Relaxed structures: CaB6

Biaxial strain was applied to CaB6 in the (110) plane. Positive strain is tensile. The atoms and the rest of the lattice relaxed, so that the only stress is the imposed one.

CaB6 (Pm-3m), +0.8% biaxial strain in the (110) plane, relaxed in PBE (GPAW):
{"group": "Cmmm", "cell": {"a": 5.832, "b": 5.913, "c": 4.181}, "sites": [["B", "4l", 0, 0.5, 0.2021], ["B", "8q", 0.1499, 0.3516, 0.5], ["Ca", "2a", 0, 0, 0]]}

CaB6 (Pm-3m), +1.6% biaxial strain in the (110) plane, relaxed in PBE (GPAW):
{"group": "Cmmm", "cell": {"a": 5.799, "b": 5.96, "c": 4.214}, "sites": [["B", "4l", 0, 0.5, 0.2026], ["B", "8q", 0.1506, 0.3524, 0.5], ["Ca", "2a", 0, 0, 0]]}

CaB6 (Pm-3m), +2.4% biaxial strain in the (110) plane, relaxed in PBE (GPAW):
{"group": "Cmmm", "cell": {"a": 5.766, "b": 6.006, "c": 4.247}, "sites": [["B", "4l", 0, 0.5, 0.2032], ["B", "8q", 0.1513, 0.3532, 0.5], ["Ca", "2a", 0, 0, 0]]}

CaB6 (Pm-3m), +2.4% biaxial strain in the (110) plane, other dimensions held, relaxed in PBE (GPAW):
{"group": "Cmmm", "cell": {"a": 5.866, "b": 6.006, "c": 4.247}, "sites": [["B", "4l", 0, 0.5, 0.2033], ["B", "8q", 0.15, 0.3525, 0.5], ["Ca", "2a", 0, 0, 0]]}
